Relaxed structures: Cd5S2Se2Te

Hydrostatic pressure was applied to Cd5S2Se2Te. The atoms and the lattice relaxed at each pressure.

Cd5S2Se2Te (I-4m2), at 0.5 GPa, relaxed in PBEsol (Quantum ESPRESSO):
{"group": "I-4m2", "cell": {"a": 4.29, "c": 30.096}, "sites": [["Cd", "2a", 0, 0, 0], ["Cd", "4e", 0, 0, 0.1919], ["Cd", "4e", 0, 0, 0.3992], ["S", "4f", 0, 0.5, 0.1462], ["Se", "4f", 0, 0.5, 0.5504], ["Te", "2d", 0, 0.5, 0.75]]}

Cd5S2Se2Te (I-4m2), at 1 GPa, relaxed in PBEsol (Quantum ESPRESSO):
{"group": "I-4m2", "cell": {"a": 4.279, "c": 29.995}, "sites": [["Cd", "2a", 0, 0, 0], ["Cd", "4e", 0, 0, 0.1918], ["Cd", "4e", 0, 0, 0.3992], ["S", "4f", 0, 0.5, 0.1462], ["Se", "4f", 0, 0.5, 0.5504], ["Te", "2d", 0, 0.5, 0.75]]}

Cd5S2Se2Te (I-4m2), at 2 GPa, relaxed in PBEsol (Quantum ESPRESSO):
{"group": "I-4m2", "cell": {"a": 4.257, "c": 29.802}, "sites": [["Cd", "2a", 0, 0, 0], ["Cd", "4e", 0, 0, 0.1917], ["Cd", "4e", 0, 0, 0.3992], ["S", "4f", 0, 0.5, 0.1462], ["Se", "4f", 0, 0.5, 0.5504], ["Te", "2d", 0, 0.5, 0.75]]}
